Orthorhombic Pb4Ge3Sn from first principles

Pb4Ge3Sn was modelled from Si4Ge3Sn (Pmm2; itself made from Ge by substitution) by replacing Si by Pb.

How was it computed?
LDA: plane-wave DFT (VASP), gave the structure
LAK: meta-GGA DFT (VASP), relaxed for itself

Computing times, on virtual CPUs of a shared server
Method | k-points | One run
LDA (VASP) | 9×9×3 | 89 s on 8 CPUs
LAK (VASP) | 9×9×3 | 3.5 min on 2 CPUs
One run is the wall time to compute the 8-atom cell from scratch, at fixed geometry with those k-points, plus any analysis of its bands, orbitals and charges, which differs between methods.

A machine-learned potential finds that this structure, once disturbed, distorts and gains at least 56 meV per atom. The density of states is a broadened average over interpolated bands, and can be 20% or more from the value at the Fermi level itself.

Where are the atoms?
Orthorhombic, Pmm2 (No. 25), with a = 4.328 Å, b = 4.477 Å, c = 13.210 Å
Pb 1a (0, 0, 0.0054), 1c (1/2, 0, 0.1557), 1d (1/2, 1/2, 0.7158), 1b (0, 1/2, 0.8656)
Ge 1d (1/2, 1/2, 0.2731), 1a (0, 0, 0.4987), 1c (1/2, 0, 0.5979)
Sn 1b (0, 1/2, 0.3879)

What does the calculation predict?
Formation energy (eV/atom): LDA gives 0.240, LAK gives 0.147
Volume per atom (Å³): LDA gives 32.00, LAK gives 36.24
Density of states at E_F (states/eV per atom): LDA gives 0.21, LAK gives 0.21

It has no band gap in LDA. The machine-learned potential SevenNet-0 has no result, as it relaxes the crystal to another structure.

What is known of its stability?
In LDA it is unstable against its elements.